Relaxed structures: Mg4Zn11FeSe8Te8

A second Fe atom was put on Zn sites at different distances from the first, in Fe-doped MgZn3Se2Te2. All runs used one cell of 32 atoms, in which the atoms and the lattice relaxed.

Mg4Zn11FeSe8Te8 (P3m1), spin-polarized, relaxed in r2SCAN:
{"group": "P3m1", "cell": {"a": 8.409, "c": 13.986}, "sites": [["Fe", "1a", 0, 0, 0.7739], ["Mg", "1b", "1/3", "2/3", 0.5027], ["Mg", "3d", 0.3334, 0.1667, 0.5022], ["Se", "1a", 0, 0, 0.9491], ["Se", "1b", "1/3", "2/3", 0.1766], ["Se", "3d", 0.3337, 0.1668, 0.177], ["Se", "3d", 0.5, 0.0001, 0.9479], ["Te", "1a", 0, 0, 0.4175], ["Te", "1b", "1/3", "2/3", 0.7024], ["Te", "3d", 0.0002, 0.5001, 0.4179], ["Te", "3d", 0.3316, 0.1658, 0.7021], ["Zn", "1a", 0, 0, 0.2287], ["Zn", "1b", "1/3", "2/3", 0.0005], ["Zn", "3d", 0.0002, 0.5001, 0.2291], ["Zn", "3d", 0.334, 0.167, 0.001], ["Zn", "3d", 0.5002, 0.0005, 0.7723]]}

Mg4Zn11FeSe8Te8 (P3m1), spin-polarized, relaxed in PBEsol:
{"group": "P3m1", "cell": {"a": 8.334, "c": 13.922}, "sites": [["Fe", "1a", 0, 0, 0.7747], ["Mg", "1b", "1/3", "2/3", 0.503], ["Mg", "3d", 0.3335, 0.1667, 0.5035], ["Se", "1a", 0, 0, 0.9474], ["Se", "1b", "1/3", "2/3", 0.1764], ["Se", "3d", 0, 0.5, 0.9481], ["Se", "3d", 0.3333, 0.1666, 0.1765], ["Te", "1a", 0, 0, 0.4166], ["Te", "1b", "1/3", "2/3", 0.7027], ["Te", "3d", 0.3284, 0.1642, 0.7038], ["Te", "3d", 0.5001, 0.0002, 0.4165], ["Zn", "1a", 0, 0, 0.2284], ["Zn", "1b", "1/3", "2/3", 0.0004], ["Zn", "3d", 0.3334, 0.1667, 0.0005], ["Zn", "3d", 0.5, 0.0001, 0.2282], ["Zn", "3d", 0.5002, 0.0005, 0.7729]]}

Mg4Zn11FeSe8Te8 (P3m1), spin-polarized, relaxed in r2SCAN+rVV10:
{"group": "P3m1", "cell": {"a": 8.362, "c": 13.937}, "sites": [["Fe", "1a", 0, 0, 0.7743], ["Mg", "1b", "1/3", "2/3", 0.5029], ["Mg", "3d", 0.3334, 0.1667, 0.5026], ["Se", "1a", 0, 0, 0.9493], ["Se", "1b", "1/3", "2/3", 0.1765], ["Se", "3d", 0.3337, 0.1668, 0.1769], ["Se", "3d", 0.5, 0.0001, 0.9481], ["Te", "1a", 0, 0, 0.4171], ["Te", "1b", "1/3", "2/3", 0.7023], ["Te", "3d", 0.0002, 0.5001, 0.4174], ["Te", "3d", 0.3316, 0.1658, 0.7022], ["Zn", "1a", 0, 0, 0.2284], ["Zn", "1b", "1/3", "2/3", 0.0005], ["Zn", "3d", 0.0001, 0.5001, 0.2287], ["Zn", "3d", 0.334, 0.167, 0.001], ["Zn", "3d", 0.5002, 0.0004, 0.7727]]}

Mg2Zn5FeSe4Te4 (Cm), close pair, spin-polarized, relaxed in PBEsol:
{"group": "Cm", "cell": {"a": 14.44, "b": 8.338, "c": 13.881, "beta": 90.2}, "sites": [["Fe", "2a", 0.1678, 0, 0.0061], ["Fe", "2a", 0.3305, 0, 0.2197], ["Mg", "2a", 0.1661, 0.5, 0.4982], ["Mg", "2a", 0.1665, 0, 0.4955], ["Mg", "4b", 0.4162, 0.2487, 0.4964], ["Se", "2a", 0.1671, 0.5, 0.8232], ["Se", "2a", 0.1673, 0, 0.8291], ["Se", "2a", 0.3339, 0, 0.0482], ["Se", "2a", 0.3343, 0.5, 0.0517], ["Se", "4b", 0.085, 0.249, 0.0513], ["Se", "4b", 0.4172, 0.2503, 0.8231], ["Te", "2a", 0.1663, 0.5, 0.2979], ["Te", "2a", 0.1676, 0, 0.2948], ["Te", "2a", 0.3327, 0, 0.5843], ["Te", "2a", 0.3338, 0.5, 0.5828], ["Te", "4b", 0.0832, 0.2488, 0.5837], ["Te", "4b", 0.4137, 0.2439, 0.295], ["Zn", "2a", 0.1673, 0.5, 0.9996], ["Zn", "2a", 0.3327, 0, 0.7733], ["Zn", "2a", 0.3329, 0.5, 0.2272], ["Zn", "2a", 0.3336, 0.5, 0.7717], ["Zn", "4b", 0.0818, 0.251, 0.2268], ["Zn", "4b", 0.0842, 0.2482, 0.7727], ["Zn", "4b", 0.4186, 0.2513, 0.9993]]}

Mg2Zn5FeSe4Te4 (P3m1), middle pair, spin-polarized, relaxed in r2SCAN:
{"group": "P3m1", "cell": {"a": 8.415, "c": 13.971}, "sites": [["Fe", "1b", "1/3", "2/3", 0.7743], ["Fe", "1c", "2/3", "1/3", 0.9978], ["Mg", "1c", "2/3", "1/3", 0.503], ["Mg", "3d", 0.1666, 0.3332, 0.502], ["Se", "1b", "1/3", "2/3", 0.9494], ["Se", "1c", "2/3", "1/3", 0.1753], ["Se", "3d", 0.1665, 0.333, 0.1771], ["Se", "3d", 0.3326, 0.1663, 0.9483], ["Te", "1b", "1/3", "2/3", 0.4177], ["Te", "1c", "2/3", "1/3", 0.703], ["Te", "3d", 0.1677, 0.3354, 0.7023], ["Te", "3d", 0.3339, 0.1669, 0.4181], ["Zn", "1b", "1/3", "2/3", 0.2285], ["Zn", "3d", 0.1657, 0.3314, 0.0009], ["Zn", "3d", 0.3324, 0.1662, 0.7729], ["Zn", "3d", 0.3342, 0.1671, 0.2288]]}

Mg2Zn5FeSe4Te4 (P3m1), middle pair, spin-polarized, relaxed in PBEsol:
{"group": "P3m1", "cell": {"a": 8.334, "c": 13.898}, "sites": [["Fe", "1b", "1/3", "2/3", 0.7751], ["Fe", "1c", "2/3", "1/3", 0.9978], ["Mg", "1c", "2/3", "1/3", 0.5034], ["Mg", "3d", 0.1665, 0.3331, 0.5034], ["Se", "1b", "1/3", "2/3", 0.9479], ["Se", "1c", "2/3", "1/3", 0.1729], ["Se", "3d", 0.1667, 0.3334, 0.1765], ["Se", "3d", 0.3361, 0.168, 0.9493], ["Te", "1b", "1/3", "2/3", 0.4167], ["Te", "1c", "2/3", "1/3", 0.7034], ["Te", "3d", 0.169, 0.3381, 0.7043], ["Te", "3d", 0.3335, 0.1668, 0.4163], ["Zn", "1b", "1/3", "2/3", 0.2281], ["Zn", "3d", 0.166, 0.332, 0.0002], ["Zn", "3d", 0.3329, 0.1664, 0.774], ["Zn", "3d", 0.3343, 0.1671, 0.2276]]}

Mg2Zn5FeSe4Te4 (P3m1), far pair, spin-polarized, relaxed in r2SCAN:
{"group": "P3m1", "cell": {"a": 8.411, "c": 13.982}, "sites": [["Fe", "1a", 0, 0, 0.2264], ["Fe", "1a", 0, 0, 0.7745], ["Mg", "1b", "1/3", "2/3", 0.5022], ["Mg", "3d", 0.3324, 0.1662, 0.5023], ["Se", "1a", 0, 0, 0.9495], ["Se", "1b", "1/3", "2/3", 0.1772], ["Se", "3d", 0.0002, 0.5001, 0.948], ["Se", "3d", 0.3338, 0.1669, 0.1771], ["Te", "1a", 0, 0, 0.4154], ["Te", "1b", "1/3", "2/3", 0.7021], ["Te", "3d", 0.3314, 0.1657, 0.7024], ["Te", "3d", 0.5001, 0.0001, 0.4181], ["Zn", "1b", "1/3", "2/3", 0.0013], ["Zn", "3d", 0.0001, 0.5, 0.7726], ["Zn", "3d", 0.3351, 0.1676, 0.0014], ["Zn", "3d", 0.5005, 0.0011, 0.2287]]}

Mg2Zn5FeSe4Te4 (P3m1), far pair, spin-polarized, relaxed in PBEsol:
{"group": "P3m1", "cell": {"a": 8.326, "c": 13.91}, "sites": [["Fe", "1a", 0, 0, 0.2245], ["Fe", "1a", 0, 0, 0.7754], ["Mg", "1b", "1/3", "2/3", 0.5031], ["Mg", "3d", 0.3304, 0.1652, 0.5034], ["Se", "1a", 0, 0, 0.9479], ["Se", "1b", "1/3", "2/3", 0.1769], ["Se", "3d", 0, 0.5, 0.9485], ["Se", "3d", 0.3303, 0.1651, 0.1774], ["Te", "1a", 0, 0, 0.4098], ["Te", "1b", "1/3", "2/3", 0.7028], ["Te", "3d", 0.3281, 0.164, 0.7039], ["Te", "3d", 0.5004, 0.0007, 0.4169], ["Zn", "1b", "1/3", "2/3", 0.0011], ["Zn", "3d", 0.3339, 0.167, 0.0014], ["Zn", "3d", 0.5002, 0.0004, 0.7733], ["Zn", "3d", 0.5005, 0.001, 0.228]]}

Mg2Zn5FeSe4Te4 (P3m1), far pair, spin-polarized, relaxed in r2SCAN+rVV10:
{"group": "P3m1", "cell": {"a": 8.364, "c": 13.934}, "sites": [["Fe", "1a", 0, 0, 0.2259], ["Fe", "1a", 0, 0, 0.775], ["Mg", "1b", "1/3", "2/3", 0.5027], ["Mg", "3d", 0.3323, 0.1661, 0.5027], ["Se", "1a", 0, 0, 0.9498], ["Se", "1b", "1/3", "2/3", 0.177], ["Se", "3d", 0.0003, 0.5001, 0.9481], ["Se", "3d", 0.3338, 0.1669, 0.177], ["Te", "1a", 0, 0, 0.4146], ["Te", "1b", "1/3", "2/3", 0.7022], ["Te", "3d", 0.3313, 0.1657, 0.7025], ["Te", "3d", 0.5001, 0.0001, 0.4176], ["Zn", "1b", "1/3", "2/3", 0.0012], ["Zn", "3d", 0.3351, 0.1675, 0.0013], ["Zn", "3d", 0.5, 0, 0.7729], ["Zn", "3d", 0.5005, 0.0009, 0.2284]]}
